Relaxed structures: TaCrB4

In TaCrB4, one Cr atom in 4 was replaced by Ti, Co or Cu. All runs used one cell of 24 atoms, in which the atoms and the lattice relaxed.

TaCrB4 (P6/mmm), spin-polarized, relaxed in PBEsol:
{"group": "P6/mmm", "cell": {"a": 3.057, "c": 6.131}, "sites": [["B", "4h", "1/3", "2/3", 0.2675], ["Cr", "1b", 0, 0, 0.5], ["Ta", "1a", 0, 0, 0]]}

TaCrB4 (P6/mmm), spin-polarized, relaxed in r2SCAN (doubtful):
{"group": "P6/mmm", "cell": {"a": 3.043, "c": 6.42}, "sites": [["B", "4h", "1/3", "2/3", 0.2621], ["Cr", "1b", 0, 0, 0.5], ["Ta", "1a", 0, 0, 0]]}

TaCrB4 (P6/mmm), spin-polarized, relaxed in HSE06 (doubtful):
{"group": "P6/mmm", "cell": {"a": 3.037, "c": 6.457}, "sites": [["B", "4h", "1/3", "2/3", 0.2603], ["Cr", "1b", 0, 0, 0.5], ["Ta", "1a", 0, 0, 0]]}

Ti substituting for Cr in TaCrB4 (P6/mmm), 1 in 4, spin-polarized, relaxed in PBEsol:
{"group": "P6/mmm", "cell": {"a": 6.095, "c": 6.253}, "sites": [["B", "4h", "1/3", "2/3", 0.2656], ["B", "12o", 0.1676, 0.3353, 0.2635], ["Cr", "3g", 0, 0.5, 0.5], ["Ta", "1a", 0, 0, 0], ["Ta", "3f", 0, 0.5, 0], ["Ti", "1b", 0, 0, 0.5]]}

Ti substituting for Cr in TaCrB4 (P6/mmm), 1 in 4, spin-polarized, relaxed in r2SCAN (doubtful):
{"group": "P6/mmm", "cell": {"a": 6.083, "c": 6.463}, "sites": [["B", "4h", "1/3", "2/3", 0.2613], ["B", "12o", 0.1674, 0.3349, 0.2598], ["Cr", "3g", 0, 0.5, 0.5], ["Ta", "1a", 0, 0, 0], ["Ta", "3f", 0, 0.5, 0], ["Ti", "1b", 0, 0, 0.5]]}

Ti substituting for Cr in TaCrB4 (P6/mmm), 1 in 4, spin-polarized, relaxed in HSE06 (doubtful):
{"group": "P6/mmm", "cell": {"a": 6.073, "c": 6.499}, "sites": [["B", "4h", "1/3", "2/3", 0.2595], ["B", "12o", 0.1671, 0.3342, 0.2579], ["Cr", "3g", 0, 0.5, 0.5], ["Ta", "1a", 0, 0, 0], ["Ta", "3f", 0, 0.5, 0], ["Ti", "1b", 0, 0, 0.5]]}

Co substituting for Cr in TaCrB4 (P6/mmm), 1 in 4, spin-polarized, relaxed in PBEsol:
24
Lattice="6.0997 -0.0006 0 -3.0503 5.2829 0 0 0 6.1518" pbc="T T T"
Ta 3.04 0.002 0.015
Ta 1.513 2.642 0.015
Ta 4.564 2.641 0.015
Ta 3.041 5.281 0.015
B 1.514 0.883 1.66
B 4.559 0.884 1.655
B -0.012 1.766 1.656
B 3.037 1.763 1.653
B -0.012 3.524 1.653
B 3.038 3.523 1.662
B -1.537 4.404 1.662
B 1.511 4.403 1.658
Cr 3.033 0.001 3.091
Co 6.039 0.056 3.091
Cr 1.515 2.644 3.091
Cr 4.559 2.649 3.091
B 1.514 0.883 4.521
B 4.559 0.884 4.526
B -0.012 1.766 4.525
B 3.037 1.763 4.528
B -0.012 3.524 4.528
B 3.038 3.523 4.52
B -1.537 4.404 4.519
B 1.511 4.403 4.523

Cu substituting for Cr in TaCrB4 (P6/mmm), 1 in 4, spin-polarized, relaxed in PBEsol:
24
Lattice="6.0904 -0.0012 0 -3.0463 5.287 0 0 0.0001 6.2369" pbc="T T T"
B 1.524 0.865 1.637
B 4.549 0.866 1.631
B -0.007 1.77 1.607
B -0.008 3.514 1.649
B 3.037 1.746 1.651
B 3.037 3.506 1.672
B -1.533 4.387 1.665
B 1.517 4.386 1.662
Cu -0.035 0.311 3.117
Cr 1.523 2.641 3.116
Cr 4.55 2.644 3.116
Cr -0.009 5.269 3.116
B 1.524 0.865 4.596
B 4.548 0.867 4.602
B 3.037 1.746 4.582
B -0.007 1.771 4.626
B -0.008 3.515 4.583
B 3.037 3.507 4.56
B -1.533 4.387 4.568
B 1.517 4.386 4.571
Ta 1.516 2.625 6.235
Ta 4.559 2.625 6.235
Ta 3.039 5.249 6.235
Ta -0.008 5.267 6.235

Cu substituting for Cr in TaCrB4 (P6/mmm), 1 in 4, spin-polarized, relaxed in r2SCAN (doubtful):
24
Lattice="6.0586 -0.0008 0 -3.03 5.2554 0 0 0 6.527" pbc="T T T"
B 1.515 0.861 1.686
B 4.526 0.862 1.683
B 3.021 1.736 1.694
B -0.007 1.755 1.669
B -0.008 3.492 1.692
B 3.022 3.484 1.703
B -1.522 4.36 1.699
B 1.506 4.359 1.698
Cu -0.033 0.3 3.261
Cr 1.519 2.639 3.261
Cr 4.523 2.643 3.261
Cr -0.011 5.244 3.261
B 1.515 0.861 4.836
B 4.526 0.862 4.839
B 3.021 1.736 4.829
B -0.008 3.492 4.83
B 3.022 3.484 4.82
B -1.522 4.36 4.824
B 1.506 4.359 4.825
B -0.007 1.755 4.853
Ta 1.507 2.604 6.525
Ta 4.536 2.604 6.525
Ta -0.008 5.232 6.525
Ta 3.022 5.226 6.525
